Orthorhombic MoW5Al8 from first principles

This crystal was modelled from W3Al4 (I4/mmm) by replacing 16.7% of the W by Mo in an ordered pattern.

Method
r2SCAN: meta-GGA DFT (VASP), gave the structure
PBEsol: plane-wave DFT (VASP), relaxed for itself
PET-MAD-S 1.6: machine-learned potential, relaxed for itself

Computing times, on virtual CPUs of a shared Intel Xeon server
Method | k-points | One run
r2SCAN (VASP) | 7×7×7 | not given
r2SCAN (GPAW) | 7×7×7 | 9.2 min on 8 CPUs
PBEsol (VASP) | 7×7×7 | not given
MS-PBEl (VASP) | 7×7×7 | not given
PET-MAD-S 1.6 | n/a | under 1 s on 1 CPU
One run is the wall time to compute the 14-atom cell from scratch, at fixed geometry with those k-points, plus any analysis of its bands, orbitals and charges, which differs between methods.

A machine-learned potential finds that this structure, once disturbed, distorts and gains at least 9 meV per atom. The density of states is a broadened average over interpolated bands, and can be 20% or more from the value at the Fermi level itself.

Properties
Property | Method and value
Formation energy (eV/atom) | r2SCAN gives −0.087, PBEsol gives −0.066, PET-MAD-S 1.6 gives −0.099
Volume per atom (Å³) | r2SCAN gives 15.27, PBEsol gives 15.18, PET-MAD-S 1.6 gives 15.29
Bulk modulus (GPa) | PET-MAD-S 1.6 gives 162
Density of states within 0.4 eV of E_F (states/eV per atom) | r2SCAN gives 0.63, PBEsol gives 0.69

It has no band gap in r2SCAN, and the states at the Fermi level are mainly W d and Mo d. The force field EAM has no result, as it relaxes the crystal to another structure.

Stability
At 0 K, PET-MAD-S 1.6 finds it unstable, with imaginary vibration at the zone centre (down to 85i cm⁻¹).

Structure
{"space_group": "Cmmm (No. 65)", "abc_angstrom": [4.555, 20.606, 4.555], "angles": [90, 90, 90], "sites": [["Al", "4i", 0, 0.1438, 0], ["Al", "4j", 0, 0.3569, 0.5], ["Al", "4i", 0, 0.4305, 0], ["Al", "4j", 0, 0.0695, 0.5], ["Mo", "2a", 0, 0, 0], ["W", "2c", 0, 0.5, 0.5], ["W", "4i", 0, 0.2839, 0], ["W", "4j", 0, 0.2161, 0.5]]}